Crystal record: Sn2Mg3S4Se (R3m)

This crystal was built from Pb2Cd3S4Se (R3m; itself made from CdS by substitution) by replacing Cd by Mg, then replacing Pb by Sn.

How was it computed?
Structure relaxed by r2SCAN in the program VASP. Also run on that structure: the hybrid HSE06 (VASP). Relaxed separately: PBEsol (VASP) and the machine-learned potential SevenNet-0.

Computing times, on virtual CPUs of a shared Intel Xeon server
Method | k-points | One run
r2SCAN (VASP) | 7×7×7 | 5.1 min on 4 CPUs
PBEsol (VASP) | 7×7×7 | 3.6 min on 1 CPU
HSE06 (VASP) | 4×4×4 | 8 min on 16 CPUs
SevenNet-0 | n/a | under 1 s on 1 CPU
One run is the wall time to compute the 10-atom cell from scratch, at fixed geometry with those k-points, plus any analysis of its bands, orbitals and charges, which differs between methods.

A machine-learned potential finds that this structure, once disturbed, distorts and gains at least 85 meV per atom. The formation energy's elemental references include the S8 molecule.

Where are the atoms?
The crystal is trigonal, R3m (No. 160, hexagonal axes), with a = 4.054 Å, c = 56.581 Å. Its sites are S 3a (0, 0, 0.4558), 3a (0, 0, 0.8457), 3a (0, 0, 0.2355), 3a (0, 0, 0.6479); Se 3a (0, 0, 0.0620); Mg 3a (0, 0, 0.4115), 3a (0, 0, 0.8013), 3a (0, 0, 0.1910); Sn 3a (0, 0, 0.0059), 3a (0, 0, 0.5936).

What does the calculation predict?
Band gap (eV): r2SCAN gives 0.45, HSE06 gives 0.73, PBEsol gives 0.38
Formation energy (eV/atom): r2SCAN gives −1.010, PBEsol gives −0.867, SevenNet-0 gives −0.925
Volume per atom (Å³): r2SCAN gives 26.84, PBEsol gives 26.40, SevenNet-0 gives 27.33
Harmonic-mean electron mass (m_e): r2SCAN gives 0.760, PBEsol gives 0.665
Harmonic-mean hole mass (m_e): r2SCAN gives 2.08, PBEsol gives 1.65

In r2SCAN the gap is indirect; the valence edge is mainly S p, Se p and Sn s; the conduction edge is mainly Sn p and S p. mBJ in the program VASP has no result, as it failed a test of convergence.

What is known of its stability?
At 0 K, SevenNet-0 finds a vibration that is very soft or unstable.